Relaxed structures: Zr2Pd2Cu2GaAl

The amount of In in Zr2Pd2Cu2GaAl was varied, by putting it in place of one Pd atom in cells of 32 and 16 atoms. In each cell the atoms and the lattice relaxed.

Zr2Pd2Cu2GaAl (P-4m2), relaxed in r2SCAN+SOC:
{"group": "P-4m2", "cell": {"a": 4.454, "c": 6.351}, "sites": [["Al", "1d", 0, 0, 0.5], ["Cu", "2g", 0, 0.5, 0.7478], ["Ga", "1b", 0.5, 0.5, 0], ["Pd", "2g", 0, 0.5, 0.254], ["Zr", "1a", 0, 0, 0], ["Zr", "1c", 0.5, 0.5, 0.5]]}

Zr2Pd2Cu2GaAl (P-4m2), relaxed in HSE06:
{"group": "P-4m2", "cell": {"a": 4.467, "c": 6.342}, "sites": [["Al", "1d", 0, 0, 0.5], ["Cu", "2g", 0, 0.5, 0.7482], ["Ga", "1b", 0.5, 0.5, 0], ["Pd", "2g", 0, 0.5, 0.254], ["Zr", "1a", 0, 0, 0], ["Zr", "1c", 0.5, 0.5, 0.5]]}

In substituting for Pd in Zr2Pd2Cu2GaAl (P-4m2), 12.5% In, relaxed in r2SCAN:
32
Lattice="0 8.9698 0 -8.9829 0 0 4.4914 4.4849 6.3632" pbc="T T T"
Zr -4.491 4.488 0.023
Ga -6.722 6.727 0.016
Ga -2.261 6.727 0.016
Zr -4.491 8.966 0.023
In 0 2.242 1.491
Pd -4.491 2.242 1.648
Cu -6.767 4.446 1.604
Cu -2.216 4.446 1.604
Pd -4.491 6.727 1.578
Cu -6.767 9.008 1.604
Cu -2.216 9.008 1.604
Pd 0 6.727 1.748
Al -4.491 4.509 3.173
Al 0 4.539 3.237
Zr -6.692 6.727 3.165
Zr -2.291 6.727 3.165
Al -4.491 8.946 3.173
Al 0 8.916 3.237
Zr -2.282 11.212 3.256
Zr 2.282 11.212 3.256
Cu -4.491 11.212 4.631
Cu 0 6.727 4.694
Pd -2.208 4.533 4.753
Pd 2.208 4.533 4.753
Pd -2.208 8.921 4.753
Pd 2.208 8.921 4.753
Cu 0 11.212 4.797
Cu -4.491 6.727 4.881
Ga -2.115 6.727 6.3
Ga 2.115 6.727 6.3
Zr -4.491 9.143 6.289
Zr -4.491 13.282 6.289

In substituting for Pd in Zr2Pd2Cu2GaAl (P-4m2), 12.5% In, relaxed in PBEsol:
32
Lattice="0 8.9141 0 -8.9287 0 0 4.4644 4.457 6.3277" pbc="T T T"
Zr -4.464 4.455 0.022
Ga -6.685 6.686 0.017
Ga -2.244 6.686 0.017
Zr -4.464 8.916 0.022
In 0 2.229 1.475
Pd -4.464 2.229 1.648
Cu -6.725 4.42 1.592
Cu -2.204 4.42 1.592
Pd -4.464 6.686 1.559
Cu -6.725 8.951 1.592
Cu -2.204 8.951 1.592
Pd 0 6.686 1.735
Zr -6.649 6.686 3.149
Zr -2.28 6.686 3.149
Al -4.464 4.485 3.155
Al 0 4.511 3.222
Al -4.464 8.886 3.155
Al 0 8.86 3.222
Zr -2.259 11.143 3.233
Zr 2.259 11.143 3.233
Cu -4.464 11.143 4.597
Pd -2.201 4.499 4.731
Pd 2.201 4.499 4.731
Cu 0 6.686 4.66
Pd -2.201 8.872 4.731
Pd 2.201 8.872 4.731
Cu 0 11.143 4.784
Cu -4.464 6.686 4.862
Ga -2.093 6.686 6.261
Ga 2.093 6.686 6.261
Zr -4.464 9.086 6.258
Zr -4.464 13.2 6.258

In substituting for Pd in Zr2Pd2Cu2GaAl (P-4m2), 12.5% In, relaxed in r2SCAN+SOC:
32
Lattice="0 8.9697 0 -8.9823 0 0 4.4911 4.4848 6.3629" pbc="T T T"
Zr -4.491 4.488 0.023
Ga -6.721 6.727 0.016
Ga -2.261 6.727 0.016
Zr -4.491 8.967 0.023
In 0 2.242 1.491
Pd -4.491 2.242 1.648
Cu -6.766 4.447 1.604
Cu -2.216 4.447 1.604
Pd -4.491 6.727 1.577
Cu -6.766 9.008 1.604
Cu -2.216 9.008 1.604
Pd 0 6.727 1.748
Al -4.491 4.509 3.172
Al 0 4.538 3.236
Zr -6.691 6.727 3.165
Zr -2.291 6.727 3.165
Al -4.491 8.946 3.172
Al 0 8.916 3.236
Zr -2.281 11.212 3.255
Zr 2.281 11.212 3.255
Cu -4.491 11.212 4.631
Cu 0 6.727 4.693
Pd -2.208 4.533 4.753
Pd 2.208 4.533 4.753
Pd -2.208 8.922 4.753
Pd 2.208 8.922 4.753
Cu 0 11.212 4.798
Cu -4.491 6.727 4.881
Ga -2.115 6.727 6.3
Ga 2.115 6.727 6.3
Zr -4.491 9.142 6.289
Zr -4.491 13.282 6.289

In substituting for Pd in Zr2Pd2Cu2GaAl (P-4m2), 12.5% In, relaxed in HSE06:
32
Lattice="0 8.9903 0 -8.9955 0 0 4.4977 4.4951 6.37" pbc="T T T"
Zr -4.498 4.507 0.022
Ga -6.733 6.743 0.015
Ga -2.262 6.743 0.015
Zr -4.498 8.978 0.022
In 0 2.248 1.526
Pd -4.498 2.248 1.625
Cu -6.776 4.463 1.605
Cu -2.22 4.463 1.605
Pd -4.498 6.743 1.595
Cu -6.776 9.023 1.605
Cu -2.22 9.023 1.605
Pd 0 6.743 1.721
Al -4.498 4.517 3.175
Al 0 4.563 3.245
Zr -6.709 6.743 3.17
Zr -2.286 6.743 3.17
Al 0 8.922 3.245
Al -4.498 8.968 3.175
Zr -6.689 11.238 3.259
Zr -2.307 11.238 3.259
Cu 0 6.743 4.719
Cu -4.498 11.238 4.681
Pd -2.212 4.534 4.755
Pd 2.212 4.534 4.755
Pd -2.212 8.951 4.755
Pd 2.212 8.951 4.755
Cu 0 11.238 4.782
Cu -4.498 6.743 4.863
Ga -2.126 6.743 6.302
Ga 2.126 6.743 6.302
Zr -4.498 9.139 6.297
Zr -4.498 13.337 6.297

In substituting for Pd in Zr2Pd2Cu2GaAl (P-4m2), 25% In, relaxed in r2SCAN:
16
Lattice="-4.4783 4.489 0 -4.4783 -4.489 0 4.4783 0 6.4937" pbc="T T T"
In -4.478 -2.244 1.584
Cu -6.717 0 1.656
Cu -2.239 0 1.656
Pd -4.478 2.244 1.698
Zr -2.147 -2.244 3.305
Al 0 -0.067 3.305
Al -4.478 0.067 3.305
Zr -2.331 2.244 3.305
Cu 0 2.244 4.678
Pd -2.239 0 4.839
Pd 2.239 0 4.839
Cu 0 -2.244 5.042
Zr 0 0.14 6.444
Ga -2.149 2.244 6.419
Ga 2.149 2.244 6.419
Zr 0 4.348 6.444

In substituting for Pd in Zr2Pd2Cu2GaAl (P-4m2), 25% In, relaxed in PBEsol:
16
Lattice="-4.4492 4.4626 0 -4.4492 -4.4626 0 4.4492 0 6.4561" pbc="T T T"
In -4.449 -2.231 1.576
Cu -6.674 0 1.643
Cu -2.225 0 1.643
Pd -4.449 2.231 1.678
Zr -2.135 -2.231 3.284
Al 0 -0.073 3.29
Al -4.449 0.073 3.29
Zr -2.315 2.231 3.284
Cu 0 2.231 4.655
Pd -2.225 0 4.815
Pd 2.225 0 4.815
Cu 0 -2.231 5.015
Zr 0 0.135 6.41
Ga -2.128 2.231 6.377
Ga 2.128 2.231 6.377
Zr 0 4.328 6.41

In substituting for Pd in Zr2Pd2Cu2GaAl (P-4m2), 25% In, relaxed in r2SCAN+SOC:
16
Lattice="-4.478 4.4887 0 -4.478 -4.4887 0 4.478 0 6.4925" pbc="T T T"
In -4.478 -2.244 1.584
Cu -6.717 0 1.655
Cu -2.239 0 1.655
Pd -4.478 2.244 1.697
Zr -2.147 -2.244 3.304
Al 0 -0.066 3.304
Al -4.478 0.066 3.304
Zr -2.331 2.244 3.304
Cu 0 2.244 4.678
Pd -2.239 0 4.838
Pd 2.239 0 4.838
Cu 0 -2.244 5.04
Zr 0 0.14 6.443
Ga -2.149 2.244 6.418
Ga 2.149 2.244 6.418
Zr 0 4.349 6.443

In substituting for Pd in Zr2Pd2Cu2GaAl (P-4m2), 25% In, relaxed in HSE06:
16
Lattice="-4.4921 4.5017 0 -4.4921 -4.5017 0 4.4921 0 6.4926" pbc="T T T"
In -4.492 -2.251 1.593
Cu -6.738 0 1.649
Cu -2.246 0 1.649
Pd -4.492 2.251 1.688
Zr -2.146 -2.251 3.308
Al 0 -0.076 3.308
Al -4.492 0.076 3.308
Zr -2.347 2.251 3.308
Cu 0 2.251 4.678
Pd -2.246 0 4.838
Pd 2.246 0 4.838
Cu 0 -2.251 5.046
Zr 0 0.138 6.439
Ga -2.148 2.251 6.417
Ga 2.148 2.251 6.417
Zr 0 4.364 6.439
